Relaxed structures: In5Ga3As8

The Ga and In atoms of In5Ga3As8 were arranged in different patterns on the sites that they share. All patterns used one cell of 16 atoms with 8 of these sites, and the atoms and the lattice relaxed.

In5Ga3As8 (Pmm2), Pmm2 order with 38% unlike pairs, relaxed in PBEsol (VASP):
{"group": "Pmm2", "cell": {"a": 4.188, "b": 8.394, "c": 11.887}, "sites": [["As", "1a", 0, 0, 0.0144], ["As", "1a", 0, 0, 0.4807], ["As", "1b", 0, 0.5, 0.0189], ["As", "1b", 0, 0.5, 0.4964], ["As", "2h", 0.5, 0.2395, 0.2434], ["As", "2h", 0.5, 0.249, 0.7523], ["Ga", "1c", 0.5, 0, 0.365], ["Ga", "2g", 0, 0.246, 0.1295], ["In", "1c", 0.5, 0, 0.883], ["In", "1d", 0.5, 0.5, 0.3665], ["In", "1d", 0.5, 0.5, 0.8842], ["In", "2g", 0, 0.2443, 0.6202]]}

In5Ga3As8 (Pmm2), Pmm2 order with 54% unlike pairs, relaxed in r2SCAN (VASP):
{"group": "Pmm2", "cell": {"a": 4.198, "b": 8.401, "c": 11.914}, "sites": [["As", "1c", 0.5, 0, 0.2449], ["As", "1c", 0.5, 0, 0.7592], ["As", "1d", 0.5, 0.5, 0.2405], ["As", "1d", 0.5, 0.5, 0.7442], ["As", "2g", 0, 0.2514, 0.0164], ["As", "2g", 0, 0.2612, 0.5075], ["Ga", "1a", 0, 0, 0.1299], ["Ga", "1b", 0, 0.5, 0.1291], ["Ga", "1b", 0, 0.5, 0.6286], ["In", "1a", 0, 0, 0.6297], ["In", "2h", 0.5, 0.254, 0.3753], ["In", "2h", 0.5, 0.2552, 0.8837]]}

In5Ga3As8 (Pmm2), Pmm2 order with 54% unlike pairs, relaxed in PBEsol (VASP):
{"group": "Pmm2", "cell": {"a": 4.188, "b": 8.393, "c": 11.885}, "sites": [["As", "1c", 0.5, 0, 0.245], ["As", "1c", 0.5, 0, 0.7595], ["As", "1d", 0.5, 0.5, 0.2407], ["As", "1d", 0.5, 0.5, 0.7443], ["As", "2g", 0, 0.2513, 0.0165], ["As", "2g", 0, 0.261, 0.5076], ["Ga", "1a", 0, 0, 0.1299], ["Ga", "1b", 0, 0.5, 0.1289], ["Ga", "1b", 0, 0.5, 0.6287], ["In", "1a", 0, 0, 0.6294], ["In", "2h", 0.5, 0.2538, 0.3751], ["In", "2h", 0.5, 0.2555, 0.8836]]}

In5Ga3As8 (Pm), relaxed in PBEsol (VASP):
{"group": "Pm", "cell": {"a": 8.413, "b": 4.194, "c": 11.856, "beta": 90.11}, "sites": [["As", "1a", 0.006, 0, 0.9902], ["As", "1a", 0.4856, 0, 0.9855], ["As", "1a", 0.5066, 0, 0.4903], ["As", "1a", 0.9871, 0, 0.5045], ["As", "1b", 0.2345, 0.5, 0.7476], ["As", "1b", 0.2463, 0.5, 0.2472], ["As", "1b", 0.7482, 0.5, 0.2578], ["As", "1b", 0.7565, 0.5, 0.738], ["Ga", "1a", 0.2412, 0, 0.8659], ["Ga", "1a", 0.7509, 0, 0.3754], ["Ga", "1b", 0.9955, 0.5, 0.6211], ["In", "1a", 0.2417, 0, 0.3757], ["In", "1a", 0.749, 0, 0.867], ["In", "1b", 0.4941, 0.5, 0.6207], ["In", "1b", 0.4982, 0.5, 0.1199], ["In", "1b", 0.9951, 0.5, 0.1212]]}
